Relaxed structures: Nb3TiC4

In Nb3TiC4, every Nb atom was replaced by V, Mo or W. Each began in the structure of Nb3TiC4, and the atoms and the lattice relaxed within its symmetry.

Nb3TiC4 (Cmmm), relaxed in vdW-DF3-opt1 (Quantum ESPRESSO):
{"group": "Cmmm", "cell": {"a": 6.263, "b": 8.855, "c": 3.131}, "sites": [["C", "4h", 0.2454, 0, 0.5], ["C", "4i", 0, 0.2474, 0], ["Nb", "2b", 0, 0.5, 0], ["Nb", "4f", 0.25, 0.25, 0.5], ["Ti", "2a", 0, 0, 0]]}

Nb3TiC4 (Cmmm), relaxed in optB86b-vdW (VASP):
{"group": "Cmmm", "cell": {"a": 6.303, "b": 8.909, "c": 3.148}, "sites": [["C", "4h", 0.2444, 0, 0.5], ["C", "4i", 0, 0.2469, 0], ["Nb", "2b", 0, 0.5, 0], ["Nb", "4f", 0.25, 0.25, 0.5], ["Ti", "2a", 0, 0, 0]]}

Nb3TiC4 (Cmmm), relaxed in r2SCAN (our DFT code):
{"group": "Cmmm", "cell": {"a": 6.289, "b": 8.893, "c": 3.143}, "sites": [["C", "4h", 0.2459, 0, 0.5], ["C", "4i", 0, 0.2477, 0], ["Nb", "2b", 0, 0.5, 0], ["Nb", "4f", 0.25, 0.25, 0.5], ["Ti", "2a", 0, 0, 0]]}

Nb3TiC4 (Cmmm), relaxed in HSE06 (our DFT code):
{"group": "Cmmm", "cell": {"a": 6.248, "b": 8.827, "c": 3.128}, "sites": [["C", "4h", 0.2455, 0, 0.5], ["C", "4i", 0, 0.2476, 0], ["Nb", "2b", 0, 0.5, 0], ["Nb", "4f", 0.25, 0.25, 0.5], ["Ti", "2a", 0, 0, 0]]}

Nb3TiC4 (Cmmm), relaxed in rev-vdW-DF2 (CP2K):
{"group": "Cmmm", "cell": {"a": 6.274, "b": 8.871, "c": 3.137}, "sites": [["C", "4h", 0.2454, 0, 0.5], ["C", "4i", 0, 0.2474, 0], ["Nb", "2b", 0, 0.5, 0], ["Nb", "4f", 0.25, 0.25, 0.5], ["Ti", "2a", 0, 0, 0]]}

V3TiC4 (Cmmm), relaxed in vdW-DF3-opt1 (Quantum ESPRESSO):
{"group": "Cmmm", "cell": {"a": 5.904, "b": 8.336, "c": 2.949}, "sites": [["C", "4h", 0.244, 0.5, 0.5], ["C", "4i", 0, 0.253, 0], ["Ti", "2a", 0, 0, 0], ["V", "2b", 0, 0.5, 0], ["V", "4f", 0.25, 0.25, 0.5]]}

V3TiC4 (Cmmm), relaxed in optB86b-vdW (VASP):
{"group": "Cmmm", "cell": {"a": 5.928, "b": 8.369, "c": 2.961}, "sites": [["C", "4h", 0.2441, 0.5, 0.5], ["C", "4i", 0, 0.253, 0], ["Ti", "2a", 0, 0, 0], ["V", "2b", 0, 0.5, 0], ["V", "4f", 0.25, 0.25, 0.5]]}

V3TiC4 (Cmmm), relaxed in r2SCAN (our DFT code):
{"group": "Cmmm", "cell": {"a": 5.927, "b": 8.366, "c": 2.961}, "sites": [["C", "4h", 0.2439, 0.5, 0.5], ["C", "4i", 0, 0.2531, 0], ["Ti", "2a", 0, 0, 0], ["V", "2b", 0, 0.5, 0], ["V", "4f", 0.25, 0.25, 0.5]]}

V3TiC4 (Cmmm), relaxed in HSE06 (our DFT code):
{"group": "Cmmm", "cell": {"a": 5.874, "b": 8.312, "c": 2.936}, "sites": [["C", "4h", 0.2433, 0.5, 0.5], ["C", "4i", 0, 0.2533, 0], ["Ti", "2a", 0, 0, 0], ["V", "2b", 0, 0.5, 0], ["V", "4f", 0.25, 0.25, 0.5]]}

V3TiC4 (Cmmm), relaxed in rev-vdW-DF2 (CP2K):
{"group": "Cmmm", "cell": {"a": 5.922, "b": 8.362, "c": 2.959}, "sites": [["C", "4h", 0.2442, 0.5, 0.5], ["C", "4i", 0, 0.2529, 0], ["Ti", "2a", 0, 0, 0], ["V", "2b", 0, 0.5, 0], ["V", "4f", 0.25, 0.25, 0.5]]}

Mo3TiC4 (Cmmm), unstable to distortion according to a learned potential, relaxed in optB86b-vdW (VASP):
{"group": "Cmmm", "cell": {"a": 6.141, "b": 8.674, "c": 3.068}, "sites": [["C", "4h", 0.2464, 0, 0.5], ["C", "4i", 0, 0.2487, 0], ["Mo", "2b", 0, 0.5, 0], ["Mo", "4f", 0.25, 0.25, 0.5], ["Ti", "2a", 0, 0, 0]]}

Mo3TiC4 (Cmmm), unstable to distortion according to a learned potential, relaxed in r2SCAN (our DFT code):
{"group": "Cmmm", "cell": {"a": 6.151, "b": 8.685, "c": 3.07}, "sites": [["C", "4h", 0.2465, 0, 0.5], ["C", "4i", 0, 0.2487, 0], ["Mo", "2b", 0, 0.5, 0], ["Mo", "4f", 0.25, 0.25, 0.5], ["Ti", "2a", 0, 0, 0]]}

Mo3TiC4 (Cmmm), unstable to distortion according to a learned potential, relaxed in HSE06 (our DFT code):
{"group": "Cmmm", "cell": {"a": 6.12, "b": 8.607, "c": 3.045}, "sites": [["C", "4h", 0.2462, 0, 0.5], ["C", "4i", 0, 0.2486, 0], ["Mo", "2b", 0, 0.5, 0], ["Mo", "4f", 0.25, 0.25, 0.5], ["Ti", "2a", 0, 0, 0]]}

W3TiC4 (Cmmm), unstable to distortion according to a learned potential, relaxed in PBEsol (our DFT code):
{"group": "Cmmm", "cell": {"a": 6.117, "b": 8.639, "c": 3.063}, "sites": [["C", "4h", 0.2476, 0, 0.5], ["C", "4i", 0, 0.2489, 0], ["Ti", "2a", 0, 0, 0], ["W", "2b", 0, 0.5, 0], ["W", "4f", 0.25, 0.25, 0.5]]}

W3TiC4 (Cmmm), unstable to distortion according to a learned potential, relaxed in optB86b-vdW (VASP):
{"group": "Cmmm", "cell": {"a": 6.154, "b": 8.692, "c": 3.082}, "sites": [["C", "4h", 0.2473, 0, 0.5], ["C", "4i", 0, 0.2488, 0], ["Ti", "2a", 0, 0, 0], ["W", "2b", 0, 0.5, 0], ["W", "4f", 0.25, 0.25, 0.5]]}

W3TiC4 (Cmmm), unstable to distortion according to a learned potential, relaxed in r2SCAN (our DFT code):
{"group": "Cmmm", "cell": {"a": 6.153, "b": 8.683, "c": 3.076}, "sites": [["C", "4h", 0.2481, 0, 0.5], ["C", "4i", 0, 0.2492, 0], ["Ti", "2a", 0, 0, 0], ["W", "2b", 0, 0.5, 0], ["W", "4f", 0.25, 0.25, 0.5]]}

W3TiC4 (Cmmm), unstable to distortion according to a learned potential, relaxed in HSE06 (our DFT code):
{"group": "Cmmm", "cell": {"a": 6.132, "b": 8.633, "c": 3.058}, "sites": [["C", "4h", 0.2472, 0, 0.5], ["C", "4i", 0, 0.2485, 0], ["Ti", "2a", 0, 0, 0], ["W", "2b", 0, 0.5, 0], ["W", "4f", 0.25, 0.25, 0.5]]}

Mo3TiC4 (Cmmm), held on the lattice of Nb3TiC4, relaxed in PBEsol (our DFT code):
{"group": "Cmmm", "cell": {"a": 6.244, "b": 8.828, "c": 3.121}, "sites": [["C", "4h", 0.2476, 0, 0.5], ["C", "4i", 0, 0.2493, 0], ["Mo", "2b", 0, 0.5, 0], ["Mo", "4f", 0.25, 0.25, 0.5], ["Ti", "2a", 0, 0, 0]]}

Mo3TiC4 (Cmmm), held on the lattice of Nb3TiC4, relaxed in optB86b-vdW (VASP):
{"group": "Cmmm", "cell": {"a": 6.304, "b": 8.909, "c": 3.148}, "sites": [["C", "4h", 0.2478, 0, 0.5], ["C", "4i", 0, 0.2494, 0], ["Mo", "2b", 0, 0.5, 0], ["Mo", "4f", 0.25, 0.25, 0.5], ["Ti", "2a", 0, 0, 0]]}

Mo3TiC4 (Cmmm), held on the lattice of Nb3TiC4, relaxed in r2SCAN (our DFT code):
{"group": "Cmmm", "cell": {"a": 6.29, "b": 8.893, "c": 3.143}, "sites": [["C", "4h", 0.2477, 0, 0.5], ["C", "4i", 0, 0.2494, 0], ["Mo", "2b", 0, 0.5, 0], ["Mo", "4f", 0.25, 0.25, 0.5], ["Ti", "2a", 0, 0, 0]]}

Mo3TiC4 (Cmmm), held on the lattice of Nb3TiC4, relaxed in HSE06 (our DFT code):
{"group": "Cmmm", "cell": {"a": 6.249, "b": 8.827, "c": 3.128}, "sites": [["C", "4h", 0.2474, 0, 0.5], ["C", "4i", 0, 0.2493, 0], ["Mo", "2b", 0, 0.5, 0], ["Mo", "4f", 0.25, 0.25, 0.5], ["Ti", "2a", 0, 0, 0]]}
